Relaxed structures: Pd7AgSe2

One point defect at a time was put into Pd7AgSe2: Se vacancy; Pd vacancy (12-fold site); Pd vacancy (11-fold site). The perfect cell has 30 atoms. Its lattice was held, and the atoms relaxed.

Pd7AgSe2 (I4/mmm), relaxed in r2SCAN:
{"group": "I4/mmm", "cell": {"a": 4.025, "c": 20.643}, "sites": [["Ag", "2b", 0, 0, 0.5], ["Pd", "2a", 0, 0, 0], ["Pd", "4d", 0, 0.5, 0.25], ["Pd", "8g", 0, 0.5, 0.0962], ["Se", "4e", 0, 0, 0.1689]]}

Pd7AgSe2 (I4/mmm), relaxed in PBEsol:
{"group": "I4/mmm", "cell": {"a": 3.981, "c": 20.475}, "sites": [["Ag", "2b", 0, 0, 0.5], ["Pd", "2a", 0, 0, 0], ["Pd", "4d", 0, 0.5, 0.25], ["Pd", "8g", 0, 0.5, 0.0962], ["Se", "4e", 0, 0, 0.1691]]}

A neutral Se vacancy in Pd7AgSe2 (I4/mmm), 30-atom cell, relaxed in r2SCAN:
{"group": "Fmm2", "cell": {"a": 5.692, "b": 17.075, "c": 20.643}, "sites": [["Ag", "4a", 0, 0, 0.4967], ["Ag", "8c", 0, 0.1659, 0.9976], ["Pd", "4a", 0, 0, 0.9985], ["Pd", "8b", 0.25, 0.25, 0.0966], ["Pd", "8b", 0.25, 0.25, 0.2525], ["Pd", "8b", 0.25, 0.25, 0.4002], ["Pd", "8c", 0, 0.1666, 0.4993], ["Pd", "16e", 0.2391, 0.0797, 0.899], ["Pd", "16e", 0.2423, 0.0812, 0.7544], ["Pd", "16e", 0.2487, 0.0827, 0.0964], ["Se", "4a", 0, 0, 0.1744], ["Se", "8c", 0, 0.1591, 0.3328], ["Se", "8c", 0, 0.1645, 0.6712]]}

A neutral Se vacancy in Pd7AgSe2 (I4/mmm), 30-atom cell, relaxed in PBEsol:
{"group": "Fmm2", "cell": {"a": 5.63, "b": 16.89, "c": 20.475}, "sites": [["Ag", "4a", 0, 0, 0.5033], ["Ag", "8c", 0, 0.1659, 0.0024], ["Pd", "4a", 0, 0, 0.0016], ["Pd", "8b", 0.25, 0.25, 0.0997], ["Pd", "8b", 0.25, 0.25, 0.2475], ["Pd", "8b", 0.25, 0.25, 0.4034], ["Pd", "8c", 0, 0.1664, 0.5012], ["Pd", "16e", 0.2396, 0.0798, 0.1011], ["Pd", "16e", 0.2423, 0.081, 0.2453], ["Pd", "16e", 0.249, 0.0827, 0.9036], ["Se", "4a", 0, 0, 0.8255], ["Se", "8c", 0, 0.1598, 0.6679], ["Se", "8c", 0, 0.1645, 0.3284]]}

A neutral Pd vacancy (12-fold site) in Pd7AgSe2 (I4/mmm), 30-atom cell, relaxed in r2SCAN:
{"group": "Fmmm", "cell": {"a": 5.692, "b": 17.075, "c": 20.643}, "sites": [["Ag", "4b", 0, 0, 0.5], ["Ag", "8h", 0, 0.1627, 0], ["Pd", "8f", 0.25, 0.25, 0.25], ["Pd", "8h", 0, 0.1668, 0.5], ["Pd", "16j", 0.25, 0.25, 0.0951], ["Pd", "16k", 0.25, 0.0831, 0.25], ["Pd", "32p", 0.248, 0.0832, 0.4037], ["Se", "8i", 0, 0, 0.167], ["Se", "16m", 0, 0.1677, 0.331]]}

A neutral Pd vacancy (12-fold site) in Pd7AgSe2 (I4/mmm), 30-atom cell, relaxed in PBEsol:
{"group": "Fmmm", "cell": {"a": 5.63, "b": 16.89, "c": 20.475}, "sites": [["Ag", "4b", 0, 0, 0.5], ["Ag", "8h", 0, 0.1632, 0], ["Pd", "8f", 0.25, 0.25, 0.25], ["Pd", "8h", 0, 0.1668, 0.5], ["Pd", "16j", 0.25, 0.25, 0.0954], ["Pd", "16k", 0.25, 0.083, 0.25], ["Pd", "32p", 0.2483, 0.0832, 0.4039], ["Se", "8i", 0, 0, 0.1671], ["Se", "16m", 0, 0.1673, 0.3308]]}

A neutral Pd vacancy (11-fold site) in Pd7AgSe2 (I4/mmm), 30-atom cell, relaxed in r2SCAN:
29
Lattice="4.0247 4.0247 0 8.0494 -4.0247 0 2.0123 2.0123 -10.3217" pbc="T T T"
Pd 10.084 -1.984 -10.311
Ag 8.049 0 -10.29
Pd 6.014 1.984 -10.311
Pd 10.062 2.012 -10.289
Ag 4.096 4.035 -10.271
Ag 7.978 4.014 -10.271
Pd 4.025 2.012 -8.369
Pd 6.02 0.008 -8.312
Pd 10.079 -0.008 -8.312
Pd 8.006 2.016 -8.318
Pd 12.117 2.009 -8.318
Se 2.055 1.892 -6.877
Se 10.062 2.012 -6.869
Se 5.994 2.133 -6.877
Pd 10.042 -0.098 -5.344
Pd 6.057 0.098 -5.344
Pd 7.987 -2.041 -5.188
Pd 8.112 2.041 -5.188
Pd 4.025 2.012 -5.072
Pd 6.037 4.025 -5.029
Se 4.082 -0.033 -3.492
Se 8.049 0 -3.503
Se 12.017 0.033 -3.492
Pd 2.012 0 -2.01
Pd 6.042 0.002 -1.952
Pd 10.057 -0.002 -1.952
Pd 4.025 2.012 -1.992
Pd 8.06 -1.996 -1.95
Pd 8.038 1.996 -1.95

A neutral Pd vacancy (11-fold site) in Pd7AgSe2 (I4/mmm), 30-atom cell, relaxed in PBEsol:
29
Lattice="3.9809 3.9809 0 7.9618 -3.9809 0 1.9905 1.9905 -10.2375" pbc="T T T"
Ag 7.962 0 -10.2
Pd 2.01 2.011 -10.227
Pd 5.952 1.97 -10.227
Pd 9.952 1.99 -10.197
Ag 4.044 3.983 -10.187
Ag 7.898 3.979 -10.187
Pd 3.981 1.99 -8.29
Pd 5.961 0.024 -8.236
Pd 9.963 -0.024 -8.236
Pd 7.925 2.005 -8.25
Pd 11.979 1.976 -8.25
Se 2.028 1.841 -6.815
Se 9.952 1.99 -6.816
Se 5.933 2.139 -6.815
Pd 9.928 -0.097 -5.307
Pd 5.996 0.097 -5.307
Pd 7.906 -2.023 -5.164
Pd 8.017 2.023 -5.164
Pd 3.981 1.99 -5.059
Pd 5.971 3.981 -4.952
Se 4.059 -0.032 -3.467
Se 7.962 0 -3.485
Se 11.864 0.032 -3.467
Pd 1.99 0 -2.003
Pd 3.981 1.99 -1.98
Pd 7.966 -1.978 -1.936
Pd 5.985 0.008 -1.923
Pd 9.938 -0.008 -1.923
Pd 7.958 1.978 -1.936
